Tetragonal Pt2AuCuPd4 from first principles

This crystal was modelled from Pt2AuCu5 (I4/mmm) by replacing 80% of the Cu by Pd in an ordered pattern.

The geometry is from r2SCAN (VASP, 500 eV cutoff) under symmetry constraints. Values from PBEsol (VASP) and the machine-learned potential PET-OMAD-S follow a separate relaxation.

Computing times, on virtual CPUs of a shared Intel Xeon server
Method | k-points | One run
r2SCAN (VASP) | 10×10×10 | 3.3 min on 16 CPUs
PBEsol (VASP) | 10×10×10 | 5.1 min on 2 CPUs
PET-OMAD-S | n/a | under 1 s on 1 CPU
One run is the wall time to compute the 8-atom cell from scratch, at fixed geometry with those k-points, plus any analysis of its bands, orbitals and charges, which differs between methods.

The density of states is a broadened average over interpolated bands, and can be 20% or more from the value at the Fermi level itself.

The crystal is tetragonal (I4/mmm). Its primitive cell in JSON:
{"lattice_angstrom": [[-2.7861, 2.7861, 3.8664], [2.7861, -2.7861, 3.8664], [2.7861, 2.7861, -3.8664]], "species": ["Cu", "Pd", "Pd", "Pd", "Pd", "Pt", "Pt", "Au"], "fractional": [[0.0, 0.0, 0.0], [0.5, 0.5, 0.5], [0.5, 0.0, 0.0], [0.0, 0.0, 0.5], [0.0, 0.5, 0.0], [0.5, 0.0, 0.5], [0.0, 0.5, 0.5], [0.5, 0.5, 0.0]]}

Property | r2SCAN | PBEsol | PET-OMAD-S
Formation energy (eV/atom) | −0.054 | −0.041 | −0.043
Volume per atom (Å³) | 15.01 | 14.61 | 14.59
Bulk modulus (GPa) | n/a | n/a | 209
Density of states within 0.4 eV of E_F (states/eV per atom) | 1.01 | 1.08 | n/a

It has no band gap in r2SCAN, and the states at the Fermi level are mainly Pd d and Pt d.

At 0 K, PET-OMAD-S finds no imaginary vibration in a supercell of 64 atoms. Its r2SCAN energy of mixing from Pt2AuCu5 and Pt2AuPd5 in the I4/mmm structure is −9 meV/atom.